Crystal record: NaLiAl2S4 (C2221)

This crystal was derived from NaLiAl2O4 (C2221; itself made from LiAlO2 by substitution) by replacing O by S.

We optimised the atoms and lattice with plane-wave PBEsol in our DFT code, keeping the symmetry. We then ran the hybrid HSE06@PBE (GPAW) and r2SCAN (VASP) on the result. For comparison we relaxed it with the machine-learned potential MACE-MPA-0.

Computing times, on virtual CPUs of a shared Intel Xeon (Granite Rapids) server
Method | k-points | One run
PBEsol (our DFT code) | 4×4×3 | 1.8 min on 1 CPU
r2SCAN (VASP) | 4×4×3 | not given
HSE06@PBE (GPAW) | 2×2×2 | not given
MACE-MPA-0 | n/a | under 1 s on 1 CPU
One run is the wall time to compute the 16-atom cell from scratch, at fixed geometry with those k-points, plus any analysis of its bands, orbitals and charges, which differs between methods.

The formation energy's elemental references include the S8 molecule.

Band gap (eV): PBEsol gives 3.42, HSE06@PBE gives 4.60, r2SCAN gives 4.17
Formation energy (eV/atom): PBEsol gives −1.218, MACE-MPA-0 gives −1.224
Volume per atom (Å³): PBEsol gives 21.68, MACE-MPA-0 gives 22.33
Bulk modulus (GPa): PBEsol gives 35, MACE-MPA-0 gives 37
Harmonic-mean electron mass (m_e): PBEsol gives 0.342
Harmonic-mean hole mass (m_e): PBEsol gives 1.08

In PBEsol the gap is direct; the valence edge is mainly S p.

At 0 K, PBEsol finds no imaginary vibration at the zone centre, though MACE-MPA-0 finds it unstable, with imaginary vibration in a supercell of 64 atoms (down to 36i cm⁻¹).

The crystal is orthorhombic, C2221 (No. 20), with a = 8.741 Å, b = 9.207 Å, c = 8.619 Å. Its sites are Li 4a (0.815, 0, 0); S 8c (0.295, 0.034, 0.231), 8c (0.012, 0.813, 0.031); Na 4b (0, 0.303, 1/4); Al 4a (0.178, 0, 0), 4b (0, 0.685, 1/4). Na has 4 S at 2.65 to 2.79 Å; Li has 4 S at 2.45 to 2.52 Å; Al has 4 S at 2.23 to 2.27 Å.